Relaxed structures: RuPdNi2Ge4

In RuPdNi2Ge4, every Ni atom was replaced by Ti, Co, Ir or Pt. Each began in the structure of RuPdNi2Ge4, and the atoms and the lattice relaxed within its symmetry.

RuPdNi2Ge4 (Pm), relaxed in SCAN (VASP):
{"group": "Pm", "cell": {"a": 5.629, "b": 3.244, "c": 6.208, "beta": 90.19}, "sites": [["Ge", "1a", 0.1741, 0, 0.4326], ["Ge", "1a", 0.7015, 0, 0.0688], ["Ge", "1b", 0.3136, 0.5, 0.923], ["Ge", "1b", 0.8059, 0.5, 0.5729], ["Ni", "1a", 0.5017, 0, 0.6936], ["Ni", "1b", 0.0033, 0.5, 0.1945], ["Pd", "1b", 0.4945, 0.5, 0.306], ["Ru", "1a", 0.0053, 0, 0.8087]]}

RuPdTi2Ge4 (Pm), relaxed in PBE (SIESTA):
{"group": "Pm", "cell": {"a": 6.076, "b": 3.273, "c": 6.712, "beta": 90.86}, "sites": [["Ge", "1a", 0.1767, 0, 0.5572], ["Ge", "1a", 0.6622, 0, 0.9516], ["Ge", "1b", 0.313, 0.5, 0.0692], ["Ge", "1b", 0.8433, 0.5, 0.43], ["Pd", "1b", 0.5027, 0.5, 0.6785], ["Ru", "1a", 0.0054, 0, 0.173], ["Ti", "1a", 0.5133, 0, 0.321], ["Ti", "1b", 0.9835, 0.5, 0.8196]]}

RuPdIr2Ge4 (Pm), relaxed in PBE (SIESTA):
{"group": "Pm", "cell": {"a": 5.797, "b": 3.386, "c": 6.542, "beta": 90.36}, "sites": [["Ge", "1a", 0.181, 0, 0.4406], ["Ge", "1a", 0.7004, 0, 0.0628], ["Ge", "1b", 0.3023, 0.5, 0.927], ["Ge", "1b", 0.8125, 0.5, 0.567], ["Ir", "1a", 0.5051, 0, 0.7046], ["Ir", "1b", 0.9986, 0.5, 0.2], ["Pd", "1b", 0.496, 0.5, 0.2991], ["Ru", "1a", 0.0042, 0, 0.799]]}

RuPdPt2Ge4 (Pm), relaxed in SCAN (VASP):
{"group": "Pm", "cell": {"a": 5.531, "b": 3.641, "c": 6.209, "beta": 90.38}, "sites": [["Ge", "1a", 0.1771, 0, 0.4263], ["Ge", "1a", 0.6982, 0, 0.0791], ["Ge", "1b", 0.2955, 0.5, 0.9045], ["Ge", "1b", 0.8199, 0.5, 0.5879], ["Pd", "1b", 0.5014, 0.5, 0.3019], ["Pt", "1a", 0.5047, 0, 0.7045], ["Pt", "1b", 0.001, 0.5, 0.1966], ["Ru", "1a", 0.0021, 0, 0.7992]]}

RuPdPt2Ge4 (Pm), relaxed in PBE (SIESTA):
{"group": "Pm", "cell": {"a": 5.66, "b": 3.707, "c": 6.339, "beta": 90.32}, "sites": [["Ge", "1a", 0.1776, 0, 0.4246], ["Ge", "1a", 0.6957, 0, 0.0805], ["Ge", "1b", 0.2968, 0.5, 0.9037], ["Ge", "1b", 0.8218, 0.5, 0.5881], ["Pd", "1b", 0.4988, 0.5, 0.3059], ["Pt", "1a", 0.5066, 0, 0.7006], ["Pt", "1b", 0.9994, 0.5, 0.1943], ["Ru", "1a", 0.0031, 0, 0.8022]]}

RuPdPt2Ge4 (Pm), held on the lattice of RuPdNi2Ge4, relaxed in PBEsol (VASP):
{"group": "Pm", "cell": {"a": 5.678, "b": 3.221, "c": 6.21, "beta": 90.21}, "sites": [["Ge", "1a", 0.178, 0, 0.4406], ["Ge", "1a", 0.6856, 0, 0.0625], ["Ge", "1b", 0.3099, 0.5, 0.9294], ["Ge", "1b", 0.8223, 0.5, 0.5692], ["Pd", "1b", 0.4944, 0.5, 0.3054], ["Pt", "1a", 0.5092, 0, 0.6873], ["Pt", "1b", 0.9947, 0.5, 0.1956], ["Ru", "1a", 0.0059, 0, 0.8099]]}

RuPdPt2Ge4 (Pm), held on the lattice of RuPdNi2Ge4, relaxed in PBE (SIESTA):
{"group": "Pm", "cell": {"a": 5.788, "b": 3.282, "c": 6.332, "beta": 90.25}, "sites": [["Ge", "1a", 0.1774, 0, 0.4407], ["Ge", "1a", 0.6863, 0, 0.0626], ["Ge", "1b", 0.3097, 0.5, 0.929], ["Ge", "1b", 0.8221, 0.5, 0.5696], ["Pd", "1b", 0.4953, 0.5, 0.3055], ["Pt", "1a", 0.5085, 0, 0.6867], ["Pt", "1b", 0.9959, 0.5, 0.1955], ["Ru", "1a", 0.0049, 0, 0.8102]]}
